GdNi2Si3 (P6/mmm)

This crystal was derived from PrNi2Si3 (P6/mmm; itself made from PrNi2Al3 by substitution) by replacing Pr by Gd.

VASP relaxed the cell in PBEsol, with PBE PAW potentials (Si, Ni, Gd), a 500 eV cutoff, Gaussian smearing of 0.1 eV. A copy was also relaxed with the machine-learned potential PET-OMat-S.

Computing times, on virtual CPUs of a shared server
Method | k-points | One run
PBEsol (VASP) | 9×9×10 | 3 min on 4 CPUs
PET-OMat-S | n/a | 1 s on 1 CPU
One run is the wall time to compute the 6-atom cell from scratch, at fixed geometry with those k-points, plus any analysis of its bands, orbitals and charges, which differs between methods.

The density of states is a broadened average over interpolated bands, and can be 20% or more from the value at the Fermi level itself. PBEsol: Without U the 4f levels lie too near the Fermi level. The spins were started parallel, and another order may lie lower.

Hexagonal, P6/mmm (No. 191), with a = 5.074 Å, c = 3.765 Å
Si 3g (0, 1/2, 1/2)
Ni 2c (1/3, 2/3, 0)
Gd 1a (0, 0, 0)

Property | PBEsol | PET-OMat-S
Formation energy (eV/atom) | −0.721 | −0.625
Spin moment per atom (μB) | 1.13 | n/a
Volume per atom (Å³) | 13.99 | 14.32
Bulk modulus (GPa) | n/a | 132
Density of states at E_F (states/eV per atom) | 0.46 | n/a

It has no band gap in PBEsol.

At 0 K, PET-OMat-S finds no imaginary vibration in a supercell of 48 atoms.